Relaxed structures: YZrSe3

One point defect at a time was put into YZrSe3: Y vacancy; Zr vacancy. The perfect cell has 30 atoms. Its lattice was held, and the atoms relaxed.

YZrSe3 (P-1), relaxed in r2SCAN:
{"group": "P-1", "cell": {"a": 3.887, "b": 7.808, "c": 8.077, "alpha": 82.33, "beta": 90.0, "gamma": 90.0}, "sites": [["Se", "2i", 0.2499, 0.1993, 0.4619], ["Se", "2i", 0.25, 0.4017, 0.8101], ["Se", "2i", 0.2501, 0.8751, 0.8993], ["Y", "2i", 0.2499, 0.8872, 0.2822], ["Zr", "2i", 0.25, 0.3634, 0.151]]}

YZrSe3 (P-1), relaxed in PBEsol:
{"group": "P-1", "cell": {"a": 3.82, "b": 7.682, "c": 7.993, "alpha": 82.47, "beta": 90.0, "gamma": 90.0}, "sites": [["Se", "2i", 0.2499, 0.8, 0.5408], ["Se", "2i", 0.25, 0.6018, 0.1943], ["Se", "2i", 0.2501, 0.1241, 0.0975], ["Y", "2i", 0.2499, 0.1141, 0.7184], ["Zr", "2i", 0.25, 0.6348, 0.8512]]}

A neutral Y vacancy in YZrSe3 (P-1), 30-atom cell, relaxed in r2SCAN:
29
Lattice="7.8083 -3.8866 0.0031 -1.0816 3.8866 8.0046 -7.8083 -7.7733 -0.0031" pbc="T T T"
Se -1.064 -10.676 0.859
Se -1.078 -6.809 0.873
Se -1.015 -2.913 0.864
Zr -2.848 -8.743 1.391
Se -4.76 -6.812 1.386
Se 3.041 -6.778 1.417
Zr -2.902 -4.871 1.351
Zr 4.934 -4.85 1.364
Se 3.001 -2.929 1.399
Y 0.684 -4.964 2.211
Y 0.715 -0.857 2.169
Se -2.272 -8.74 3.842
Se -2.022 -4.846 3.773
Se -2.025 -0.986 3.791
Se 0.936 -6.925 4.206
Se 1.014 -2.881 4.182
Se 0.918 1.052 4.241
Y -1.711 0.99 5.833
Y -1.732 -6.797 5.857
Y -1.753 -2.934 5.897
Zr -6.021 -2.8 6.54
Se -4.039 -0.94 6.545
Se -4.084 -4.863 6.56
Se 3.731 -1.007 6.599
Zr 1.831 0.915 6.551
Zr 1.773 -2.979 6.653
Se -0.06 -4.856 7.122
Se -0.029 -0.979 7.178
Se 0.024 2.922 7.176

A neutral Y vacancy in YZrSe3 (P-1), 30-atom cell, relaxed in PBEsol:
29
Lattice="7.6824 -3.8204 0.0098 -1.0573 3.8204 7.9227 -7.6824 -7.6408 -0.0098" pbc="T T T"
Se -1.04 -10.479 0.827
Se -1.037 -6.71 0.838
Se -0.995 -2.86 0.824
Zr -2.838 -8.583 1.348
Zr -2.871 -4.792 1.269
Zr 4.825 -4.764 1.312
Se -4.737 -6.678 1.391
Se 2.901 -2.874 1.425
Se 2.954 -6.677 1.47
Y 0.664 -4.866 2.216
Y 0.686 -0.854 2.182
Se -1.983 -4.769 3.697
Se -1.974 -0.963 3.715
Se -2.189 -8.595 3.767
Se 0.891 -6.842 4.18
Se 0.972 -2.833 4.196
Se 0.9 1.058 4.219
Y -1.699 -6.68 5.778
Y -1.695 -2.883 5.797
Y -1.669 0.967 5.763
Se -3.937 -0.934 6.419
Se -3.969 -4.774 6.45
Zr -5.889 -2.798 6.492
Se 3.714 -0.985 6.48
Zr 1.826 0.924 6.528
Zr 1.794 -2.908 6.656
Se -0.037 -4.779 7.091
Se -0.022 -0.962 7.147
Se 0.01 2.876 7.146

A neutral Zr vacancy in YZrSe3 (P-1), 30-atom cell, relaxed in r2SCAN:
29
Lattice="7.8083 -3.8866 0.0031 -1.0816 3.8866 8.0046 -7.8083 -7.7733 -0.0031" pbc="T T T"
Se -1.068 -10.682 0.832
Se -1.065 -6.878 0.891
Se -1.097 -2.87 0.905
Zr -2.891 -8.676 1.387
Se -4.839 -6.863 1.424
Se 2.918 -6.688 1.447
Zr 4.892 -4.94 1.415
Se 3.015 -2.914 1.41
Y 0.812 -8.734 2.101
Y 0.742 -0.973 2.093
Y 0.452 -4.875 2.263
Se -2.094 -8.816 3.804
Se -1.999 -4.833 3.814
Se -1.987 -0.927 3.778
Se 1.058 -2.864 4.234
Se 0.995 0.979 4.197
Se 0.989 -6.86 4.252
Y -1.703 -6.753 5.742
Y -1.77 -2.949 5.829
Y -1.846 0.959 5.953
Se -4.04 -0.973 6.494
Se -4.097 -4.888 6.592
Se 3.737 -0.944 6.602
Zr 1.764 0.931 6.624
Zr 1.867 -2.97 6.688
Zr -5.904 -2.82 6.683
Se 0.006 -4.864 7.141
Se -0.006 2.918 7.106
Se -0.061 -0.972 7.158

A neutral Zr vacancy in YZrSe3 (P-1), 30-atom cell, relaxed in PBEsol:
29
Lattice="7.6824 -3.8204 0.0098 -1.0573 3.8204 7.9227 -7.6824 -7.6408 -0.0098" pbc="T T T"
Se -1.052 -10.501 0.782
Se -1.076 -6.719 0.858
Se -1.094 -2.857 0.874
Zr -2.872 -8.534 1.338
Zr 4.798 -4.846 1.357
Se 2.912 -2.872 1.446
Se -4.786 -6.725 1.451
Se 2.864 -6.612 1.466
Y 0.738 -8.585 2.097
Y 0.695 -0.957 2.092
Y 0.526 -4.787 2.207
Se -2.001 -8.666 3.726
Se -1.93 -4.749 3.738
Se -1.958 -0.909 3.713
Se 0.99 -6.735 4.226
Se 1.01 -2.814 4.222
Se 0.946 0.956 4.193
Y -1.671 -6.641 5.678
Y -1.732 -2.893 5.761
Y -1.772 0.943 5.869
Se -3.945 -0.961 6.426
Se -3.979 -4.805 6.474
Se 3.718 -0.925 6.484
Zr 1.862 -2.913 6.641
Zr -5.805 -2.81 6.635
Zr 1.77 0.943 6.594
Se 0.002 -4.776 7.101
Se -0.043 -0.967 7.122
Se -0.021 2.877 7.076
